Relaxed structures: In2AlAsSb2

Biaxial strain was applied to In2AlAsSb2 in the (001) plane. Positive strain is tensile. Indices refer to the conventional cell of the ordered crystal (Imm2). On the tetragonal axes of the simpler crystal in which As and Sb aren't told apart, (001) is of the type {001}. The atoms and the rest of the lattice relaxed, so that the only stress is the imposed one.

In2AlAsSb2 (Imm2), relaxed in PBE (VASP):
{"group": "Imm2", "cell": {"a": 4.471, "b": 4.511, "c": 18.952}, "sites": [["Al", "2b", 0, 0.5, 0.3408], ["As", "2a", 0, 0, 0.9084], ["In", "2b", 0, 0.5, 0.6701], ["In", "2b", 0, 0.5, 0.9885], ["Sb", "2a", 0, 0, 0.2622], ["Sb", "2a", 0, 0, 0.58]]}

In2AlAsSb2 (Imm2), relaxed in LDA (CP2K):
{"group": "Imm2", "cell": {"a": 4.382, "b": 4.405, "c": 18.441}, "sites": [["Al", "2b", 0, 0.5, 0.3408], ["As", "2a", 0, 0, 0.9085], ["In", "2b", 0, 0.5, 0.6701], ["In", "2b", 0, 0.5, 0.9889], ["Sb", "2a", 0, 0, 0.2618], ["Sb", "2a", 0, 0, 0.58]]}

In2AlAsSb2 (Imm2), -1.5% biaxial strain in the (001) plane, relaxed in PBE (VASP):
{"group": "Imm2", "cell": {"a": 4.404, "b": 4.444, "c": 19.244}, "sites": [["Al", "2b", 0, 0.5, 0.3407], ["As", "2a", 0, 0, 0.9086], ["In", "2b", 0, 0.5, 0.67], ["In", "2b", 0, 0.5, 0.9886], ["Sb", "2a", 0, 0, 0.2619], ["Sb", "2a", 0, 0, 0.5801]]}

In2AlAsSb2 (Imm2), -1.5% biaxial strain in the (001) plane, relaxed in LDA (CP2K):
{"group": "Imm2", "cell": {"a": 4.316, "b": 4.339, "c": 18.743}, "sites": [["Al", "2b", 0, 0.5, 0.3407], ["As", "2a", 0, 0, 0.9086], ["In", "2b", 0, 0.5, 0.67], ["In", "2b", 0, 0.5, 0.9891], ["Sb", "2a", 0, 0, 0.2615], ["Sb", "2a", 0, 0, 0.58]]}

In2AlAsSb2 (Imm2), -3% biaxial strain in the (001) plane, relaxed in PBE (VASP):
{"group": "Imm2", "cell": {"a": 4.337, "b": 4.376, "c": 19.53}, "sites": [["Al", "2b", 0, 0.5, 0.3407], ["As", "2a", 0, 0, 0.9087], ["In", "2b", 0, 0.5, 0.67], ["In", "2b", 0, 0.5, 0.9888], ["Sb", "2a", 0, 0, 0.2617], ["Sb", "2a", 0, 0, 0.5801]]}

In2AlAsSb2 (Imm2), -3% biaxial strain in the (001) plane, relaxed in LDA (CP2K):
{"group": "Imm2", "cell": {"a": 4.25, "b": 4.273, "c": 19.038}, "sites": [["Al", "2a", 0, 0, 0.3406], ["As", "2b", 0, 0.5, 0.9088], ["In", "2a", 0, 0, 0.67], ["In", "2a", 0, 0, 0.9893], ["Sb", "2b", 0, 0.5, 0.2613], ["Sb", "2b", 0, 0.5, 0.5801]]}

In2AlAsSb2 (Imm2), -4.5% biaxial strain in the (001) plane, relaxed in PBE (VASP):
{"group": "Imm2", "cell": {"a": 4.27, "b": 4.308, "c": 19.81}, "sites": [["Al", "2b", 0, 0.5, 0.3406], ["As", "2a", 0, 0, 0.9088], ["In", "2b", 0, 0.5, 0.6699], ["In", "2b", 0, 0.5, 0.9889], ["Sb", "2a", 0, 0, 0.2616], ["Sb", "2a", 0, 0, 0.5802]]}

In2AlAsSb2 (Imm2), -4.5% biaxial strain in the (001) plane, relaxed in LDA (CP2K):
{"group": "Imm2", "cell": {"a": 4.184, "b": 4.207, "c": 19.331}, "sites": [["Al", "2a", 0, 0, 0.3405], ["As", "2b", 0, 0.5, 0.9089], ["In", "2a", 0, 0, 0.6699], ["In", "2a", 0, 0, 0.9894], ["Sb", "2b", 0, 0.5, 0.2612], ["Sb", "2b", 0, 0.5, 0.5801]]}

In2AlAsSb2 (Imm2), -4.5% biaxial strain in the (001) plane, other dimensions held, relaxed in PBE (VASP):
{"group": "Imm2", "cell": {"a": 4.27, "b": 4.308, "c": 18.952}, "sites": [["Al", "2a", 0, 0, 0.341], ["As", "2b", 0, 0.5, 0.9083], ["In", "2a", 0, 0, 0.6701], ["In", "2a", 0, 0, 0.9885], ["Sb", "2b", 0, 0.5, 0.2621], ["Sb", "2b", 0, 0.5, 0.58]]}

In2AlAsSb2 (Imm2), -4.5% biaxial strain in the (001) plane, other dimensions held, relaxed in LDA (CP2K):
{"group": "Imm2", "cell": {"a": 4.184, "b": 4.207, "c": 18.441}, "sites": [["Al", "2b", 0, 0.5, 0.341], ["As", "2a", 0, 0, 0.9082], ["In", "2b", 0, 0.5, 0.6702], ["In", "2b", 0, 0.5, 0.9887], ["Sb", "2a", 0, 0, 0.262], ["Sb", "2a", 0, 0, 0.58]]}
